RbCaH2F (P4/mmm)

The starting structure is a calculated one from the Alexandria database (agm001666404).

The DFT code relaxed the cell in r2SCAN, with the DFT code's soft PAW datasets, plane waves to 500 eV, Gaussian smearing of 0.02 eV. That geometry also served for the hybrid HSE06. A copy was also relaxed with PBEsol and the machine-learned potential PET-MAD-S 1.6+D3(BJ).

Computing times, on virtual CPUs of a shared AMD EPYC server
Method | k-points | One run
r2SCAN | 5×5×5 | 14 s on 1 CPU
PBEsol | 5×5×5 | 12 s on 1 CPU
r2SCAN+D4 | 5×5×5 | 7.7 s on 1 CPU
HSE06 | 3×3×3 | 12 s on 1 CPU
DSH | 3×3×3 | 23 s on 1 CPU
PET-MAD-S 1.6+D3(BJ) | n/a | under 1 s on 1 CPU
One run is the wall time to compute the 5-atom cell from scratch, at fixed geometry with those k-points, plus any analysis of its bands, orbitals and charges, which differs between methods. One run of DSH leaves out the run for its permittivity.

Property | r2SCAN | HSE06 | PBEsol | PET-MAD-S 1.6+D3(BJ)
Band gap (eV) | 3.56 | 4.24 | 2.82 | n/a
Formation energy (eV/atom) | −1.573 | n/a | −1.432 | −1.601
Volume per atom (Å³) | 18.01 | n/a | 17.67 | 17.71
Mean static permittivity | 10.5 | n/a | 12.7 | n/a
Bulk modulus (GPa) | n/a | n/a | 32 | 33
Harmonic-mean electron mass (m_e) | 0.500 | n/a | 0.472 | n/a
Harmonic-mean hole mass (m_e) | 0.91 | n/a | 0.79 | n/a
Long-wavelength refractive index | 1.63 | n/a | 1.70 | n/a

In r2SCAN the gap is direct; the valence edge is mainly H s. The hybrid DSH in a DFT program disagrees on the band gap, giving 6.17 eV.

At 0 K, r2SCAN finds no imaginary vibration at the zone centre, though PET-MAD-S 1.6+D3(BJ) finds it unstable, with imaginary vibration in a supercell of 40 atoms (down to 45i cm⁻¹).

The crystal is tetragonal, P4/mmm (No. 123), with a = 4.492 Å, c = 4.463 Å. Its sites are H 2e (0, 1/2, 1/2); F 1c (1/2, 1/2, 0); Ca 1d (1/2, 1/2, 1/2); Rb 1a (0, 0, 0). Ca has 2 F at 2.23 and 4 H at 2.25 Å.